Orthorhombic AgCr2Ga3O8 from first principles

The starting structure is that of LiGa5O8 (Pmna), with the Ga on one of its sites replaced by Cr, and Li replaced by Ag.

VASP relaxed the atoms and the lattice in PBE+U, with PBE PAW potentials (O, Cr_pv, Ga_d, Ag), a 520 eV cutoff, Gaussian smearing of 0.05 eV, U = 3.7 eV on Cr d and 4×4×3 k-points along the computed cell's own vectors. r2SCAN was run once at that geometry, with no U, from the same starting spins. Its potential for Cr has the 3p shell in the core. The spins are collinear and spin–orbit coupling is left out, so no moment has an orbital part. An atom's moment is the part within a sphere round it, so the atoms' moments needn't add up to the cell's. In a test, such moments on V to Ni lay typically 0.2 to 0.4 μB from measured ordered moments. In a test, a search of spin orders like the one below ended with antiparallel spins for three in four known antiferromagnets, and with parallel ones for seven in eight ferromagnets.

Computing times, on virtual CPUs of a shared Intel Xeon server
Method | k-points | Work | Runs | Total CPU time
PBE+U (VASP) | 4×4×3 | 1 cell of 28 atoms, relaxed | 7 | 5.3 h
r2SCAN (VASP) | 4×4×3 | 1 cell of 28 atoms, fixed geometry | 1 | 97 min
A total includes any relaxation, mostly from another method's geometry, and further runs for band edges, spin states, other properties or references, whose cells and meshes can differ.

In a metal, r2SCAN tends to overstate moments. The PBE+U formation energy is against the pure elements, each relaxed by the same method but with no U on Cr. It includes the fitted corrections of Wang et al. (2021) that the Materials Project uses: −0.687 eV for each O and −1.999 eV for each Cr. In a test on known compounds, such values lay typically 0.05 eV per atom from measured enthalpies, and over 0.18 in one case of ten. It doesn't show whether the crystal is stable against other compounds.

The crystal is orthorhombic, Pmna (No. 53), with a = 6.068 Å, b = 6.470 Å, c = 8.079 Å. These and the sites are of the conventional cell, and the computed one has 28 atoms.

Element | Site | Position | Spin moment in PBE+U (μB) | Spin moment in r2SCAN (μB)
O | 4h | 0, 0.0364, 0.2546 | −0.01 | 0.00
O | 8i | 0.2364, 0.2164, 0.5036 | −0.06 | −0.03
O | 4h | 0, 0.4550, 0.2075 | −0.01 | 0.01
Cr | 4h | 0, 0.7540, 0.1310 | 3.04 | 2.92
Ga | 2b | 0, 0, 1/2 | 0.02 | 0.02
Ga | 4g | 1/4, 0.2535, 1/4 | 0.02 | 0.03
Ag | 2c | 0, 1/2, 1/2 | −0.09 | −0.06

Net spin moment of the 28-atom cell: PBE+U gives 12.00 μB, r2SCAN gives 12.00 μB
Formation energy: PBE+U gives −1.801 eV/atom
Volume: PBE+U gives 11.33 Å³ per atom

In PBE+U the state given has parallel spins, and no gap or one of under 0.1 eV. Its spins started with sizes of 4 μB on Cr. The crystal was first relaxed from a start with parallel spins, and two other patterns of signs were then tried at that geometry. The first state is the one given. The nearest other had antiparallel spins that cancel, and lay within 1 meV per atom of Cr of it, above or below. So small a difference leaves the true order open. The relaxation kept the symmetry of the atoms and their starting spins. Any distortions of under 0.02 Å were then averaged out.